Relaxed structures: ScAlN2

In ScAlN2, one N atom in 16 (site 1 of 4) was replaced by C or P. All runs used one cell of 32 atoms, in which the atoms and the lattice relaxed.

ScAlN2 (started in C2/m), relaxed in MS-PBEl (VASP):
{"group": "P-1", "cell": {"a": 3.049, "b": 6.869, "c": 8.07, "alpha": 90.2, "beta": 100.88, "gamma": 102.82}, "sites": [["Al", "1a", 0, 0, 0], ["Al", "1g", 0, 0.5, 0.5], ["Al", "2i", 0.2532, 0.1282, 0.3783], ["N", "2i", 0.1193, 0.301, 0.9377], ["N", "2i", 0.1378, 0.8213, 0.4545], ["N", "2i", 0.3748, 0.9374, 0.8122], ["N", "2i", 0.3813, 0.4328, 0.33], ["Sc", "2i", 0.2493, 0.6287, 0.8692], ["Sc", "2i", 0.4915, 0.2419, 0.741]]}

C substituting for N (site 1 of 4) in ScAlN2 (C2/m), 1 in 16, relaxed in r2SCAN (VASP):
32
Lattice="0.0015 -6.0867 0.0006 -6.6804 -1.52 0.001 -0.3512 1.5226 -7.8874" pbc="T T T"
Al -0.353 -1.524 -7.883
N -5.014 -3.042 -7.39
N -5.005 0.002 -7.388
Sc -2.783 -3.041 -6.863
Sc -2.782 0 -6.857
N -0.702 -3.041 -6.403
N -0.703 0 -6.407
Sc -5.319 -4.563 -5.836
Sc -5.328 -1.521 -5.847
N -3.109 -4.563 -5.3
N -3.116 -1.521 -5.279
Al -1.061 -4.563 -4.906
Al -1.054 -1.521 -4.905
N -5.705 -6.093 -4.321
N -5.695 -3.032 -4.323
Al -3.489 -3.022 -3.945
Al -3.479 -0.019 -3.943
N -1.326 -3.034 -3.581
N -1.337 -0.008 -3.586
Al -5.974 -4.563 -2.982
Al -5.972 -1.519 -2.991
C -3.907 -4.565 -2.595
N -3.915 -1.521 -2.61
Sc -1.718 -4.565 -2.043
Sc -1.707 -1.521 -2.034
N -6.343 -6.104 -1.462
N -6.347 -3.019 -1.466
Sc -4.253 -6.09 -1.03
Sc -4.257 -3.04 -1.035
N -2.028 -6.09 -0.478
N -2.018 -3.038 -0.479
Al -0.007 0 -0.008

C substituting for N (site 1 of 4) in ScAlN2 (C2/m), 1 in 16, relaxed in PBEsol (VASP):
32
Lattice="0.0017 -6.0679 0.0004 -6.6607 -1.5151 -0.0005 -0.3519 1.5176 -7.8485" pbc="T T T"
Al -0.353 -1.519 -7.846
N -4.989 -3.032 -7.351
N -4.981 0.002 -7.349
Sc -2.782 -3.032 -6.834
Sc -2.781 0 -6.828
N -0.699 -3.032 -6.375
N -0.701 0.002 -6.379
Sc -5.299 -4.549 -5.806
Sc -5.306 -1.516 -5.817
N -3.105 -4.549 -5.286
N -3.112 -1.516 -5.266
Al -1.056 -4.55 -4.893
Al -1.049 -1.516 -4.892
N -5.677 -6.074 -4.304
N -5.67 -3.023 -4.307
Al -3.484 -3.015 -3.926
Al -3.48 -0.016 -3.924
N -1.328 -3.025 -3.56
N -1.334 -0.008 -3.564
Al -5.959 -4.548 -2.952
Al -5.958 -1.515 -2.964
C -3.892 -4.551 -2.57
N -3.899 -1.516 -2.586
Sc -1.719 -4.551 -2.037
Sc -1.71 -1.516 -2.028
N -6.325 -6.084 -1.456
N -6.329 -3.012 -1.459
Sc -4.234 -6.072 -1.022
Sc -4.238 -3.03 -1.027
N -2.033 -6.072 -0.482
N -2.023 -3.028 -0.482
Al -0.008 -0.001 -0.005

C substituting for N (site 1 of 4) in ScAlN2 (C2/m), 1 in 16, relaxed in MS-PBEl (VASP):
32
Lattice="0.001 -6.1213 0.002 -6.7232 -1.5292 0.0012 -0.3534 1.533 -7.9273" pbc="T T T"
Al -0.355 -1.531 -7.921
N -5.039 -3.057 -7.423
N -5.03 0.004 -7.423
Sc -2.804 -3.054 -6.896
Sc -2.803 0.004 -6.892
N -0.708 -3.053 -6.436
N -0.709 0.003 -6.443
Sc -5.354 -4.586 -5.862
Sc -5.363 -1.525 -5.876
N -3.132 -4.586 -5.329
N -3.14 -1.527 -5.307
Al -1.071 -4.588 -4.93
Al -1.062 -1.529 -4.929
N -5.745 -6.127 -4.34
N -5.733 -3.047 -4.342
Al -3.51 -3.04 -3.962
Al -3.497 -0.018 -3.961
N -1.336 -3.051 -3.599
N -1.347 -0.009 -3.606
Al -6.006 -4.588 -2.995
Al -6.007 -1.528 -3.006
C -3.932 -4.592 -2.613
N -3.935 -1.53 -2.62
Sc -1.727 -4.593 -2.052
Sc -1.718 -1.532 -2.043
N -6.384 -6.144 -1.464
N -6.386 -3.036 -1.468
Sc -4.278 -6.126 -1.035
Sc -4.282 -3.06 -1.038
N -2.05 -6.125 -0.483
N -2.038 -3.055 -0.484
Al -0.007 -0.001 -0.01

P substituting for N (site 1 of 4) in ScAlN2 (C2/m), 1 in 16, relaxed in r2SCAN (VASP):
32
Lattice="0.0029 -6.1894 0.0539 -6.8105 -1.5441 0.0291 -0.3412 1.6171 -7.9993" pbc="T T T"
Al -0.375 -4.558 -7.908
Al -0.346 -1.427 -7.898
N -5.092 -3.025 -7.421
N -5.075 0.06 -7.412
Sc -2.806 -3.02 -6.941
Sc -2.815 0.093 -6.929
N -0.679 -2.963 -6.504
N -0.708 0.073 -6.514
Sc -5.443 -1.467 -5.877
Sc -5.385 -4.57 -5.802
N -3.076 -4.537 -5.406
N -3.125 -1.496 -5.356
Al -1.012 -1.468 -5.006
Al -1.085 -4.616 -4.927
N -5.989 -6.125 -4.365
N -5.935 -2.973 -4.38
Al -3.305 -2.927 -4.023
Al -3.288 -0.183 -3.981
N -1.376 -3.043 -3.592
N -1.387 -0.004 -3.622
Al -6.296 -4.448 -3.082
Al -6.06 -1.418 -3.068
P -4.033 -4.652 -2.702
N -3.953 -1.548 -2.651
Sc -1.635 -4.66 -1.933
Sc -1.738 -1.546 -1.945
N -6.446 -6.434 -1.39
N -6.498 -3.218 -1.398
Sc -4.395 -6.253 -0.874
Sc -4.403 -3.053 -0.917
N -2.07 -3.094 -0.452
N -2.079 -6.203 -0.413

P substituting for N (site 1 of 4) in ScAlN2 (C2/m), 1 in 16, relaxed in PBEsol (VASP):
32
Lattice="0.0018 -6.1495 0.013 -6.784 -1.5354 0.0137 -0.3454 1.5544 -7.9338" pbc="T T T"
Al -0.378 -4.596 -7.894
Al -7.125 -3.062 -7.871
N -5.067 -3.055 -7.392
N -5.059 0.013 -7.368
Sc -2.81 -3.064 -6.909
Sc -2.802 0.026 -6.895
N -0.689 -3.038 -6.453
N -0.704 0.005 -6.478
Sc -5.359 -4.598 -5.78
Sc -5.427 -1.517 -5.842
N -3.089 -4.587 -5.4
N -3.124 -1.527 -5.351
Al -1.007 -1.505 -4.983
Al -1.072 -4.615 -4.949
N -5.932 -6.152 -4.364
N -5.887 -3.025 -4.377
Al -3.329 -2.913 -4.012
Al -3.313 -0.163 -4.002
N -1.381 -3.043 -3.586
N -1.382 -0.019 -3.597
Al -6.28 -4.542 -3.05
Al -6.047 -1.519 -3.01
P -4.021 -4.618 -2.694
N -3.942 -1.536 -2.624
Sc -1.653 -4.63 -1.963
Sc -1.745 -1.525 -1.968
N -6.457 -3.049 -1.459
N -6.436 -6.223 -1.412
Sc -4.36 -6.207 -0.901
Sc -4.366 -3.019 -0.922
N -2.083 -6.159 -0.461
N -2.06 -3.07 -0.479

P substituting for N (site 1 of 4) in ScAlN2 (C2/m), 1 in 16, relaxed in MS-PBEl (VASP):
32
Lattice="0.0032 -6.228 0.056 -6.8501 -1.5535 0.0287 -0.3444 1.6295 -8.0407" pbc="T T T"
Al -0.38 -4.582 -7.949
Al -0.346 -1.429 -7.933
N -5.111 -3.041 -7.452
N -5.094 0.064 -7.447
Sc -2.828 -3.032 -6.975
Sc -2.839 0.096 -6.968
N -0.714 0.079 -6.552
N -0.679 -2.967 -6.541
Sc -5.476 -1.478 -5.908
Sc -5.408 -4.597 -5.828
N -3.094 -4.56 -5.435
N -3.152 -1.503 -5.385
Al -1.015 -1.479 -5.032
Al -1.095 -4.651 -4.949
N -6.027 -6.162 -4.384
N -5.968 -2.988 -4.398
Al -3.325 -2.943 -4.043
Al -3.31 -0.191 -4
N -1.385 -3.064 -3.607
N -1.399 -0.007 -3.64
Al -6.334 -4.472 -3.092
Al -6.092 -1.422 -3.084
P -4.06 -4.682 -2.73
N -3.97 -1.56 -2.657
Sc -1.751 -1.552 -1.96
Sc -1.649 -4.683 -1.943
N -6.482 -6.485 -1.398
N -6.536 -3.246 -1.399
Sc -4.415 -6.29 -0.88
Sc -4.42 -3.072 -0.923
N -2.101 -3.111 -0.457
N -2.102 -6.238 -0.418
